Relaxed structures: Ta2Si

The amount of Hf in Ta2Si was varied, by putting it in place of one Ta atom in cells of 24 and 6 atoms. In each cell the atoms and the lattice relaxed.

Hf substituting for Ta in Ta2Si (I4/mcm), 6.25% Hf, relaxed in PBEsol (GPAW):
{"group": "Imm2", "cell": {"a": 8.722, "b": 10.12, "c": 8.694}, "sites": [["Hf", "2a", 0, 0, 0.3423], ["Si", "8e", 0.2483, 0.3741, 0.7494], ["Si", "8e", 0.2497, 0.3749, 0.2496], ["Ta", "2a", 0, 0, 0.6688], ["Ta", "2b", 0, 0.5, 0.3365], ["Ta", "2b", 0, 0.5, 0.6617], ["Ta", "4c", 0.1615, 0.5, 0.9999], ["Ta", "4c", 0.1632, 0, 0.0001], ["Ta", "4d", 0, 0.25, 0.8368], ["Ta", "4d", 0, 0.2503, 0.1619], ["Ta", "8e", 0.1627, 0.2499, 0.4993]]}

Hf substituting for Ta in Ta2Si (I4/mcm), 25% Hf, relaxed in PBEsol (GPAW):
6
Lattice="-3.0872 3.0872 2.5384 3.0872 -3.0872 2.5384 3.1328 3.1328 -2.5384" pbc="T T T"
Ta 4.107 1.036 0
Ta 1.045 2.087 0
Si -0.013 0.013 1.269
Hf 2.129 1.003 2.538
Ta -0.99 2.113 2.538
Si -0.013 0.013 3.808
